Relaxed structures: Al3PAsSb

One point defect at a time was put into Al3PAsSb: Sb-on-P antisite; Sb vacancy; P interstitial. The perfect cell has 24 atoms. Its lattice was held, and the atoms relaxed.

A neutral Sb-on-P antisite in Al3PAsSb (C2221), 24-atom cell, relaxed in r2SCAN (VASP):
24
Lattice="5.7844 0 5.7715 -5.7844 0 5.7715 2.8922 -8.6195 0" pbc="T T T"
P 0.001 -1.442 1.44
As 2.842 -4.348 1.452
Al 1.35 -2.896 2.741
Al -1.251 -0.023 2.882
Al 4.233 -5.652 3
P 2.878 -7.129 4.262
As 0.006 -4.294 4.29
Sb -2.894 -1.476 4.326
Sb 2.893 -1.49 4.331
As 5.779 -4.294 4.366
Al 4.228 -8.493 5.634
Al 1.532 -5.708 5.618
Al 7.304 -5.703 5.681
Al -1.455 -3.032 5.82
Al -4.522 -0.007 5.782
Al 4.427 -2.917 5.926
Sb 5.813 -7.173 7.216
Sb -0.03 -7.099 7.212
As 2.943 -4.422 7.205
Sb -0.001 -1.421 7.219
Al 1.464 -3.052 8.597
Al 1.542 -8.477 8.788
Al 4.284 -5.758 8.788
P 2.906 -7.13 10.166

A neutral Sb-on-P antisite in Al3PAsSb (C2221), 24-atom cell, relaxed in PBEsol (VASP) (doubtful: it relaxed to a cell whose proportions differ from the given one's by over 8%):
24
Lattice="5.7801 0 5.7706 -5.7801 0 5.7706 2.8901 -8.6104 0" pbc="T T T"
P 0.002 -1.436 1.439
As 2.837 -4.349 1.454
Al 1.348 -2.889 2.735
Al -1.25 -0.026 2.882
Al 4.231 -5.643 3.005
P 2.873 -7.123 4.256
As 0.007 -4.281 4.289
Sb -2.892 -1.479 4.324
Sb 2.892 -1.495 4.332
As 5.775 -4.28 4.366
Al 4.224 -8.483 5.627
Al 1.53 -5.704 5.611
Al 7.295 -5.697 5.676
Al -1.454 -3.028 5.827
Al -4.516 -0.008 5.78
Al 4.424 -2.913 5.934
Sb 5.808 -7.168 7.215
Sb -0.03 -7.088 7.211
As 2.944 -4.431 7.202
Sb -0.002 -1.411 7.219
Al 1.465 -3.05 8.585
Al 1.539 -8.464 8.792
Al 4.285 -5.757 8.794
P 2.907 -7.123 10.169

A neutral Sb vacancy in Al3PAsSb (C2221), 24-atom cell, relaxed in r2SCAN (VASP):
23
Lattice="5.7844 0 5.7715 -5.7844 0 5.7715 2.8922 -8.6195 0" pbc="T T T"
As 2.865 -4.392 1.397
P -0.032 -1.51 1.483
Al 4.188 -5.979 2.776
Al 1.381 -2.972 2.82
Al -1.334 -0.071 2.919
Sb 2.986 -1.323 4.127
P 2.869 -7.256 4.331
As 0.092 -4.372 4.52
Sb -2.985 -1.376 4.519
Al 7.272 -5.694 5.559
Al 1.32 -0.032 5.717
Al 4.423 -2.907 5.758
Al 1.596 -5.934 5.919
Al -1.351 -2.913 5.94
Al -1.667 -8.395 6.06
Sb 5.785 -7.137 7.21
P 0.02 -1.394 7.181
As 2.932 -4.282 7.266
Al 1.653 -8.309 8.361
Al 1.332 -2.851 8.575
Al 4.318 -5.657 8.856
As -0.082 -4.404 9.914
P 2.91 -7.136 10.094

A neutral Sb vacancy in Al3PAsSb (C2221), 24-atom cell, relaxed in PBEsol (VASP) (doubtful: it relaxed to a cell whose proportions differ from the given one's by over 8%):
23
Lattice="5.7801 0 5.7706 -5.7801 0 5.7706 2.8901 -8.6104 0" pbc="T T T"
As 2.861 -4.399 1.391
P -0.034 -1.517 1.488
Al 4.189 -6.025 2.734
Al 1.384 -2.975 2.827
Al -1.347 -0.084 2.925
Sb 3.002 -1.302 4.1
P 2.861 -7.256 4.328
As 0.11 -4.373 4.544
Sb -3.004 -1.364 4.548
Al 7.264 -5.686 5.537
Al 4.424 -2.903 5.739
Al 1.326 -0.037 5.707
Al -1.349 -2.906 5.947
Al 1.599 -5.954 5.951
Al -1.664 -8.353 6.11
Sb 5.782 -7.123 7.206
P 0.018 -1.379 7.181
As 2.936 -4.268 7.274
Al 1.647 -8.254 8.32
Al 1.321 -2.837 8.581
Al 4.324 -5.644 8.869
As -0.102 -4.417 9.883
P 2.915 -7.14 10.092

A neutral P interstitial in Al3PAsSb (C2221), 24-atom cell, relaxed in r2SCAN (VASP):
25
Lattice="5.7844 0 5.7715 -5.7844 0 5.7715 2.8922 -8.6195 0" pbc="T T T"
As 2.934 -4.218 1.666
P -0.073 -1.551 1.709
Al 1.556 -8.614 3.01
Al 1.353 -2.898 2.978
Al 4.264 -5.695 3.143
As -0.086 -4.329 4.347
Sb 2.972 -1.344 4.316
P 2.859 -7.161 4.382
As 5.788 -4.193 4.389
Sb -3.037 -1.439 4.428
Al 1.449 -5.728 5.64
Al 4.166 -8.589 5.761
Al 7.298 -5.401 5.896
Al -1.44 -2.966 5.862
Al 4.418 -2.795 5.925
Al -4.615 -0.11 6.108
P -0.002 -1.546 7.023
As 2.777 -4.194 7.072
Sb 5.786 -7.129 7.237
Sb -0.041 -7.11 7.275
Al -1.227 -0.097 8.393
Al 4.219 -5.435 8.541
Al 1.303 -2.849 8.508
P 3.412 -7.451 9.18
P 2.387 -7.398 11.04

A neutral P interstitial in Al3PAsSb (C2221), 24-atom cell, relaxed in PBEsol (VASP) (doubtful: it relaxed to a cell whose proportions differ from the given one's by over 8%):
25
Lattice="5.7801 0 5.7706 -5.7801 0 5.7706 2.8901 -8.6104 0" pbc="T T T"
As 2.906 -4.264 1.65
P -0.094 -1.543 1.716
Al 1.325 -2.928 2.956
Al 1.573 -8.608 3.052
Al 4.236 -5.691 3.176
Sb 2.883 -1.358 4.332
P 2.861 -7.163 4.44
As -0.104 -4.323 4.365
As 5.755 -4.17 4.4
Sb -3.049 -1.432 4.441
Al 1.428 -5.73 5.658
Al 7.357 -5.426 5.767
Al 4.128 -8.591 5.864
Al -1.459 -2.961 5.89
Al 4.384 -2.766 5.929
Al -4.614 -0.106 6.128
As 2.734 -4.162 7.072
P -0.09 -1.517 7.111
Sb 5.894 -7.124 7.192
Sb -0.05 -7.092 7.321
Al 4.252 -5.382 8.481
Al 1.265 -2.826 8.525
Al -1.24 -0.016 8.551
P 3.652 -7.508 8.98
P 2.453 -7.434 10.814
